Relaxed structures: PtAu8Ag6

Films of PtAu8Ag6 were cut with (0001) or (10-11) faces. Each has the bulk's composition, and bare surfaces. Indices refer to the conventional cell of the ordered crystal (R-3). The in-plane lattice was held at the bulk's, and all atoms relaxed.

PtAu8Ag6 (R-3), relaxed in PBEsol:
{"group": "R-3", "cell": {"a": 7.154, "c": 17.364}, "sites": [["Ag", "18f", 0.0202, 0.2455, 0.7078], ["Au", "6c", 0, 0, 0.4198], ["Au", "18f", 0.0529, 0.8009, 0.1328], ["Pt", "3a", 0, 0, 0]]}

The (0001) surface of PtAu8Ag6 (R-3), 11.6 Å film, relaxed in r2SCAN:
30
Lattice="7.2387 0 0 -3.6194 6.2689 0 0 0 23.3998" pbc="T T F"
Au 3.078 0.538 6.76
Au 5.234 2.397 6.76
Au 2.546 3.334 6.76
Au 0 4.179 7.112
Ag 0.689 1.483 7.77
Ag -2.68 4.931 7.77
Ag 1.991 6.124 7.77
Pt 3.619 2.09 8.957
Ag -0.965 2.802 9.514
Ag 1.675 4.032 9.514
Ag -0.711 5.704 9.514
Au 0 0 10.154
Au 4.76 0.826 11.133
Au 1.955 1.734 11.133
Au 4.144 3.709 11.133
Au -0.524 2.56 12.267
Au 1.665 4.535 12.267
Au -1.14 5.443 12.267
Au 0 0 13.246
Ag 4.33 0.565 13.886
Ag 1.944 2.237 13.886
Ag 4.584 3.467 13.886
Pt 0 4.179 14.443
Ag 1.629 0.145 15.63
Ag 6.299 1.338 15.63
Ag 2.93 4.786 15.63
Au 3.619 2.09 16.288
Au 1.073 2.935 16.64
Au -1.614 3.872 16.64
Au 0.541 5.731 16.64

The (0001) surface of PtAu8Ag6 (R-3), 11.6 Å film, relaxed in PBEsol:
30
Lattice="7.1536 0 0 -3.5768 6.1952 0 0 0 23.3998" pbc="T T F"
Au 3.045 0.527 6.775
Au 5.175 2.373 6.775
Au 2.511 3.295 6.775
Au 0 4.13 7.173
Ag 0.723 1.458 7.861
Ag -2.676 4.84 7.861
Ag 1.953 6.093 7.861
Pt 3.577 2.065 8.959
Ag -0.955 2.763 9.526
Ag 1.662 3.987 9.526
Ag -0.707 5.641 9.526
Au 0 0 10.213
Au 4.69 0.812 11.143
Au 1.935 1.728 11.143
Au 4.105 3.656 11.143
Au -0.529 2.54 12.257
Au 1.642 4.468 12.257
Au -1.113 5.383 12.257
Au 0 0 13.187
Ag 4.283 0.554 13.874
Ag 1.915 2.209 13.874
Ag 4.532 3.432 13.874
Pt 0 4.13 14.441
Ag 1.624 0.102 15.538
Ag 6.253 1.355 15.538
Ag 2.853 4.738 15.538
Au 3.577 2.065 16.227
Au 1.066 2.9 16.625
Au -1.598 3.822 16.625
Au 0.532 5.668 16.625

The (10-11) surface of PtAu8Ag6 (R-3), 11.7 Å film, relaxed in r2SCAN:
30
Lattice="7.1821 0.0075 0 -3.5407 6.2487 0 0 0 24.2311" pbc="T T F"
Ag 4.088 2.953 6.647
Au -0.87 4.584 6.961
Au 4.64 0.161 7.388
Ag 1.864 0.971 7.414
Au -0.696 2.075 8.01
Au 1.643 3.737 8.084
Ag 4.114 4.982 8.688
Pt 3.751 2.136 9.201
Ag -0.368 5.503 9.635
Au 5.746 0.254 10.056
Au 1.131 1.675 10.135
Ag -1.305 3.034 10.776
Au 2.599 3.882 11.081
Au -2.409 5.52 11.508
Ag 3.455 1.321 11.87
Ag 0.274 4.884 12.361
Au 6.139 0.685 12.723
Au 1.13 2.323 13.15
Ag 5.034 3.172 13.455
Au 2.598 4.53 14.096
Au -2.017 5.951 14.175
Ag 4.097 0.702 14.596
Pt -0.022 4.069 15.03
Ag -0.385 1.223 15.543
Au 2.086 2.468 16.147
Au 4.425 4.13 16.222
Ag 1.865 5.234 16.817
Au -0.911 6.044 16.843
Au 4.599 1.621 17.27
Ag -0.359 3.252 17.584

The (10-11) surface of PtAu8Ag6 (R-3), 11.7 Å film, relaxed in PBEsol:
30
Lattice="7.1104 -0.0001 0 -3.5118 6.1826 0 0 0 24.2311" pbc="T T F"
Ag 4.021 2.938 6.712
Au -0.873 4.557 7.004
Au 4.585 0.186 7.42
Ag 1.846 0.997 7.476
Au -0.694 2.088 8.066
Au 1.611 3.743 8.216
Ag 4.1 4.924 8.748
Pt 3.724 2.12 9.244
Ag -0.379 5.454 9.657
Au 5.687 0.222 10.05
Au 1.114 1.627 10.163
Ag -1.273 2.991 10.802
Au 2.562 3.834 11.111
Au -2.39 5.449 11.543
Ag 3.418 1.295 11.871
Ag 0.268 4.837 12.36
Au 6.075 0.683 12.688
Au 1.123 2.298 13.12
Ag 4.959 3.141 13.429
Au 2.571 4.505 14.068
Au -2.001 5.91 14.181
Ag 4.064 0.678 14.574
Pt -0.038 4.012 14.987
Ag -0.415 1.208 15.483
Au 2.075 2.389 16.016
Au 4.38 4.044 16.166
Ag 1.839 5.135 16.755
Au -0.899 5.946 16.812
Au 4.558 1.575 17.227
Ag -0.336 3.194 17.519
